Cu5FeF8 (R-3m)

The starting structure is that of Li5CuF8 (R-3m), with Cu replaced by Fe, and Li replaced by Cu.

Method
VASP relaxed the atoms and the lattice in PBE+U, with PBE PAW potentials (F, Fe_pv, Cu), a 520 eV cutoff, Gaussian smearing of 0.05 eV, U = 5.3 eV on Fe d and 4×3×3 k-points along the computed cell's own vectors. r2SCAN was run once at that geometry, with no U, from the same starting spins. The spins are collinear and spin–orbit coupling is left out, so no moment has an orbital part. An atom's moment is the part within a sphere round it, so the atoms' moments needn't add up to the cell's. In a test, such moments on V to Ni lay typically 0.2 to 0.4 μB from measured ordered moments. In a test, a search of spin orders like the one below ended with antiparallel spins for three in four known antiferromagnets, and with parallel ones for seven in eight ferromagnets.

Computing times, on virtual CPUs of a shared server
Method | k-points | Work | Runs | Total CPU time
PBE+U (VASP) | 4×3×3 | 1 cell of 28 atoms, relaxed | 23 | 16 h
r2SCAN (VASP) | 4×3×3 | 1 cell of 28 atoms, fixed geometry | 1 | 6 h
A total includes any relaxation, mostly from another method's geometry, and further runs for band edges, spin states, other properties or references, whose cells and meshes can differ.

A machine-learned potential finds that the relaxed structure, once disturbed, distorts and gains about 63 meV per atom or more. The atoms moved far, or the cell changed much in shape, as it relaxed. So its bonds may not be those of the starting structure. The PBE+U formation energy is against the pure elements, each relaxed by the same method but with no U on Fe. It includes the fitted corrections of Wang et al. (2021) that the Materials Project uses: −0.462 eV for each F and −2.256 eV for each Fe. In a test on known compounds, such values lay typically 0.05 eV per atom from measured enthalpies, and over 0.18 in one case of ten. It doesn't show whether the crystal is stable against other compounds.

Structure
The crystal is trigonal (R-3m). Its 28-atom cell in JSON:
{"lattice_angstrom": [[2.9953, -5.1881, 0.0], [-2.9953, -1.7294, -6.337], [5.9907, 3.4587, -6.337]], "species": ["F", "F", "F", "F", "F", "F", "F", "F", "F", "F", "F", "F", "F", "F", "F", "F", "Fe", "Fe", "Cu", "Cu", "Cu", "Cu", "Cu", "Cu", "Cu", "Cu", "Cu", "Cu"], "fractional": [[0.7741, 0.7988, 0.5123], [0.0, 0.573, 0.2865], [0.2259, 0.7988, 0.5123], [0.0, 0.9753, 0.7135], [0.0, 0.0247, 0.2865], [0.7741, 0.2012, 0.4877], [0.0, 0.427, 0.7135], [0.2259, 0.2012, 0.4877], [0.2741, 0.2988, 0.0123], [0.5, 0.073, 0.7865], [0.7259, 0.2988, 0.0123], [0.5, 0.4753, 0.2135], [0.5, 0.5247, 0.7865], [0.2741, 0.7012, 0.9877], [0.5, 0.927, 0.2135], [0.7259, 0.7012, 0.9877], [0.0, 0.0, 0.5], [0.5, 0.5, 0.0], [0.0, 0.1298, 0.0649], [0.0, 0.5, 0.5], [0.25, 0.25, 0.75], [0.0, 0.8702, 0.9351], [0.75, 0.25, 0.75], [0.5, 0.6298, 0.5649], [0.5, 0.0, 0.0], [0.75, 0.75, 0.25], [0.5, 0.3702, 0.4351], [0.25, 0.75, 0.25]]}

Spin moments in μB, in the same order of atoms:
PBE+U: 0.06 0.00 0.06 0.06 0.06 0.06 0.00 0.06 −0.06 0.00 −0.06 −0.06 −0.06 −0.06 0.00 −0.06 4.35 −4.35 −0.02 0.01 0.00 −0.02 0.00 0.02 −0.01 0.00 0.02 0.00
r2SCAN: 0.08 0.00 0.08 0.08 0.08 0.08 0.00 0.08 −0.08 0.00 −0.08 −0.08 −0.08 −0.08 0.00 −0.08 4.18 −4.18 −0.02 0.02 0.00 −0.02 0.00 0.02 −0.02 0.00 0.02 0.00

Results
Property | Method and value
Net spin moment of the 28-atom cell | PBE+U gives 0.00 μB, r2SCAN gives 0.00 μB
Formation energy | PBE+U gives −1.562 eV/atom
Volume | PBE+U gives 14.07 Å³ per atom

In PBE+U the state given has antiparallel spins that cancel, and a gap at the computed k-points. Its spins started with sizes of 5 μB on Fe. The cell was doubled to hold this order. The crystal was first relaxed from a start with parallel spins, and two other patterns of signs were then tried at that geometry. The lower lay 5 meV per atom of Fe below the first state, so it was relaxed in its turn and is the one given. The first had parallel spins, with a net moment of 10.00 μB for this cell. So small a difference leaves the true order open. The relaxation kept the symmetry of the atoms and their starting spins. Any distortions of under 0.02 Å were then averaged out.